Relaxed structures: MoZr2N

In MoZr2N, a fraction x of the Mo atoms was replaced by Ti. Every composition used one cell of 12 atoms with 3 of these sites, and the atoms and the lattice relaxed.

MoZr2N (C2/m), relaxed in r2SCAN (our DFT code):
{"group": "C2/m", "cell": {"a": 5.191, "b": 10.07, "c": 3.342, "beta": 129.93}, "sites": [["Mo", "2a", 0, 0, 0], ["N", "2d", 0, 0.5, 0.5], ["Zr", "4g", 0, 0.3453, 0]]}

MoZr2N (C2/m), relaxed in PBEsol (our DFT code):
{"group": "C2/m", "cell": {"a": 5.161, "b": 9.905, "c": 3.3, "beta": 129.61}, "sites": [["Mo", "2a", 0, 0, 0], ["N", "2d", 0, 0.5, 0.5], ["Zr", "4g", 0, 0.3446, 0]]}

MoZr2N (C2/m), relaxed in N12 (VASP):
{"group": "C2/m", "cell": {"a": 5.156, "b": 9.955, "c": 3.304, "beta": 129.75}, "sites": [["Mo", "2a", 0, 0, 0], ["N", "2d", 0, 0.5, 0.5], ["Zr", "4g", 0, 0.346, 0]]}

MoZr2N (C2/m), relaxed in r2SCAN+D3(BJ)-ATM (our DFT code):
{"group": "C2/m", "cell": {"a": 5.181, "b": 10.023, "c": 3.332, "beta": 129.88}, "sites": [["Mo", "2a", 0, 0, 0], ["N", "2d", 0, 0.5, 0.5], ["Zr", "4g", 0, 0.3449, 0]]}

MoZr2N (C2/m), relaxed in HSE06 (our DFT code):
{"group": "C2/m", "cell": {"a": 5.168, "b": 10.048, "c": 3.341, "beta": 130.2}, "sites": [["Mo", "2a", 0, 0, 0], ["N", "2d", 0, 0.5, 0.5], ["Zr", "4g", 0, 0.3466, 0]]}

TiMo2Zr6N3 (C2/m), relaxed in PBEsol (our DFT code):
{"group": "C2/m", "cell": {"a": 5.203, "b": 9.908, "c": 7.675, "beta": 98.34}, "sites": [["Mo", "4i", 0.1715, 0.5, 0.3301], ["N", "2c", 0, 0, 0.5], ["N", "4i", 0.1727, 0.5, 0.8365], ["Ti", "2a", 0, 0, 0], ["Zr", "4g", 0, 0.3467, 0], ["Zr", "8j", 0.1794, 0.154, 0.3385]]}

TiMo2Zr6N3 (C2/m), relaxed in N12 (VASP):
{"group": "C2/m", "cell": {"a": 5.194, "b": 9.923, "c": 7.683, "beta": 98.48}, "sites": [["Mo", "4i", 0.1698, 0.5, 0.3317], ["N", "2c", 0, 0, 0.5], ["N", "4i", 0.1724, 0.5, 0.8367], ["Ti", "2a", 0, 0, 0], ["Zr", "4g", 0, 0.347, 0], ["Zr", "8j", 0.1757, 0.1532, 0.3365]]}

TiMo2Zr6N3 (C2/m), relaxed in r2SCAN+D3(BJ)-ATM (our DFT code):
{"group": "C2/m", "cell": {"a": 5.231, "b": 10.019, "c": 7.706, "beta": 98.62}, "sites": [["Mo", "4i", 0.1736, 0.5, 0.3286], ["N", "2c", 0, 0, 0.5], ["N", "4i", 0.1736, 0.5, 0.8365], ["Ti", "2a", 0, 0, 0], ["Zr", "4g", 0, 0.347, 0], ["Zr", "8j", 0.1821, 0.154, 0.3398]]}

TiMo2Zr6N3 (C2/m), relaxed in HSE06 (our DFT code):
{"group": "C2/m", "cell": {"a": 5.224, "b": 10.051, "c": 7.678, "beta": 98.9}, "sites": [["Mo", "4i", 0.1749, 0.5, 0.3273], ["N", "2c", 0, 0, 0.5], ["N", "4i", 0.1739, 0.5, 0.8368], ["Ti", "2a", 0, 0, 0], ["Zr", "4g", 0, 0.3484, 0], ["Zr", "8j", 0.185, 0.1525, 0.3418]]}

Ti2MoZr6N3 (C2/m), relaxed in PBEsol (our DFT code):
{"group": "C2/m", "cell": {"a": 5.194, "b": 9.956, "c": 7.671, "beta": 97.69}, "sites": [["Mo", "2b", 0, 0.5, 0], ["N", "2d", 0, 0.5, 0.5], ["N", "4i", 0.1601, 0, 0.8304], ["Ti", "4i", 0.1638, 0, 0.334], ["Zr", "4g", 0, 0.1538, 0], ["Zr", "8j", 0.1595, 0.3472, 0.3301]]}

TiZr2N (Immm), relaxed in r2SCAN+D3(BJ)-ATM (our DFT code):
{"group": "Immm", "cell": {"a": 3.315, "b": 4.074, "c": 9.926}, "sites": [["N", "2d", 0, 0.5, 0], ["Ti", "2a", 0, 0, 0], ["Zr", "4i", 0, 0, 0.3467]]}
